Relaxed structures: VNbO4

In VNbO4, one Nb atom in 4 was replaced by Hf, Ta or W. All runs used one cell of 24 atoms, in which the atoms and the lattice relaxed.

VNbO4 (Pmma), spin-polarized, relaxed in r2SCAN:
{"group": "Pmma", "cell": {"a": 3.933, "b": 6.213, "c": 8.786}, "sites": [["Nb", "2f", 0.25, 0.5, 0.6518], ["O", "2e", 0.25, 0, 0.0861], ["O", "2f", 0.25, 0.5, 0.4151], ["O", "4k", 0.25, 0.2595, 0.7669], ["V", "2e", 0.25, 0, 0.8787]]}

VNbO4 (Pmma), spin-polarized, relaxed in PBE0:
{"group": "Pmma", "cell": {"a": 3.935, "b": 6.213, "c": 8.84}, "sites": [["Nb", "2f", 0.25, 0.5, 0.6507], ["O", "2e", 0.25, 0, 0.0854], ["O", "2f", 0.25, 0.5, 0.4156], ["O", "4k", 0.25, 0.2642, 0.7638], ["V", "2e", 0.25, 0, 0.8799]]}

Hf substituting for Nb in VNbO4 (Pmma), 1 in 4, spin-polarized, relaxed in r2SCAN:
24
Lattice="-6.2259 3.9164 0.0008 6.2259 3.9164 -0.0008 0.001 -3.9164 -8.8299" pbc="T T T"
O -0.001 -2.939 -8.072
O -0.001 0.978 -8.072
V -0.002 -0.982 -7.753
V -0.002 2.937 -7.753
O -1.617 -0.984 -6.78
O 1.612 -0.976 -6.779
O -1.617 2.939 -6.78
O 1.612 2.931 -6.779
Nb -3.115 2.931 -5.768
Nb 3.111 2.941 -5.769
O -3.113 0.978 -5.209
O 3.115 0.978 -5.191
O 3.107 2.903 -3.694
O -3.119 2.968 -3.694
Hf -3.117 0.978 -3.062
Nb 3.112 0.978 -3.089
O 1.629 0.978 -2.059
O -1.63 4.894 -2.06
O -1.54 0.978 -2.01
O 1.533 4.894 -2.003
V -0.002 0.978 -1.069
V -0.001 4.894 -1.066
O -0.004 2.938 -0.76
O -0.004 6.85 -0.76

Hf substituting for Nb in VNbO4 (Pmma), 1 in 4, spin-polarized, relaxed in PBEsol:
24
Lattice="-6.1479 3.8901 0.0002 6.1479 3.8901 -0.0002 0.0001 -3.8901 -8.861" pbc="T T T"
O -0.001 -2.919 -8.092
O -0.004 0.971 -8.092
V -0.002 -0.974 -7.788
V -0.002 2.916 -7.788
O -1.572 -0.975 -6.805
O 1.567 -0.973 -6.806
O -1.572 2.917 -6.805
O 1.567 2.915 -6.806
Nb -3.076 2.91 -5.78
Nb 3.072 2.922 -5.781
O -3.077 0.971 -5.225
O 3.071 0.971 -5.205
O -3.076 2.943 -3.712
O 3.072 2.89 -3.713
Hf -3.077 0.971 -3.081
Nb 3.071 0.971 -3.114
O 1.587 0.971 -2.067
O -1.594 4.861 -2.065
O -1.501 0.971 -2.015
O 1.493 4.861 -2.018
V 0.015 0.971 -1.062
V -0.021 4.861 -1.062
O -0.002 2.916 -0.76
O -0.002 6.806 -0.76

Ta substituting for Nb in VNbO4 (Pmma), 1 in 4, spin-polarized, relaxed in r2SCAN:
{"group": "Fmm2", "cell": {"a": 7.861, "b": 12.436, "c": 17.588}, "sites": [["Nb", "4a", 0, 0, 0.9509], ["Nb", "8d", 0.2496, 0, 0.7989], ["O", "4a", 0, 0, 0.3327], ["O", "4a", 0, 0, 0.8332], ["O", "8b", 0.25, 0.25, 0.0821], ["O", "8c", 0, 0.1199, 0.5081], ["O", "8c", 0, 0.1202, 0.0084], ["O", "8c", 0, 0.2491, 0.1682], ["O", "8d", 0.2475, 0, 0.4179], ["O", "16e", 0.2493, 0.1202, 0.7414], ["Ta", "4a", 0, 0, 0.4502], ["V", "8b", 0.25, 0.25, 0.1856], ["V", "8c", 0, 0.2491, 0.0645]]}

Ta substituting for Nb in VNbO4 (Pmma), 1 in 4, spin-polarized, relaxed in PBEsol:
{"group": "Fmm2", "cell": {"a": 7.784, "b": 12.262, "c": 17.699}, "sites": [["Nb", "4a", 0, 0, 0.9503], ["Nb", "8d", 0.2495, 0, 0.7994], ["O", "4a", 0, 0, 0.3333], ["O", "4a", 0, 0, 0.8336], ["O", "8b", 0.25, 0.25, 0.0818], ["O", "8c", 0, 0.1221, 0.508], ["O", "8c", 0, 0.1222, 0.0084], ["O", "8c", 0, 0.2492, 0.1681], ["O", "8d", 0.2477, 0, 0.4177], ["O", "16e", 0.2494, 0.1224, 0.7415], ["Ta", "4a", 0, 0, 0.4497], ["V", "8b", 0.25, 0.25, 0.1852], ["V", "8c", 0, 0.249, 0.0649]]}

Ta substituting for Nb in VNbO4 (Pmma), 1 in 4, spin-polarized, relaxed in PBE0:
{"group": "Fmm2", "cell": {"a": 7.868, "b": 12.437, "c": 17.708}, "sites": [["Nb", "4a", 0, 0, 0.9505], ["Nb", "8d", 0.2494, 0, 0.7994], ["O", "4a", 0, 0, 0.3329], ["O", "4a", 0, 0, 0.8332], ["O", "8b", 0.25, 0.25, 0.0826], ["O", "8c", 0, 0.1176, 0.007], ["O", "8c", 0, 0.1189, 0.5066], ["O", "8c", 0, 0.2498, 0.1679], ["O", "8d", 0.2488, 0, 0.4173], ["O", "16e", 0.2497, 0.1177, 0.743], ["Ta", "4a", 0, 0, 0.4497], ["V", "8b", 0.25, 0.25, 0.185], ["V", "8c", 0, 0.2497, 0.0651]]}

W substituting for Nb in VNbO4 (Pmma), 1 in 4, spin-polarized, relaxed in PBEsol:
{"group": "Fmm2", "cell": {"a": 7.786, "b": 12.142, "c": 17.737}, "sites": [["Nb", "4a", 0, 0, 0.9514], ["Nb", "8d", 0.2478, 0, 0.8008], ["O", "4a", 0, 0, 0.3353], ["O", "4a", 0, 0, 0.8345], ["O", "8b", 0.25, 0.25, 0.0813], ["O", "8c", 0, 0.1225, 0.5042], ["O", "8c", 0, 0.1241, 0.0091], ["O", "8c", 0, 0.2476, 0.6674], ["O", "8d", 0.248, 0, 0.4186], ["O", "16e", 0.2487, 0.1235, 0.2427], ["V", "8b", 0.25, 0.25, 0.1847], ["V", "8c", 0, 0.2473, 0.5643], ["W", "4a", 0, 0, 0.447]]}

W substituting for Nb in VNbO4 (Pmma), 1 in 4, spin-polarized, relaxed in PBE0:
{"group": "Fmm2", "cell": {"a": 7.899, "b": 12.542, "c": 17.386}, "sites": [["Nb", "4a", 0, 0, 0.9542], ["Nb", "8d", 0.2473, 0, 0.8003], ["O", "4a", 0, 0, 0.3344], ["O", "4a", 0, 0, 0.8334], ["O", "8b", 0.25, 0.25, 0.0817], ["O", "8c", 0, 0.1166, 0.0116], ["O", "8c", 0, 0.1244, 0.4966], ["O", "8c", 0, 0.2455, 0.6686], ["O", "8d", 0.2474, 0, 0.9196], ["O", "16e", 0.248, 0.1172, 0.2432], ["V", "8b", 0.25, 0.25, 0.1859], ["V", "8c", 0, 0.2486, 0.5641], ["W", "4a", 0, 0, 0.4483]]}
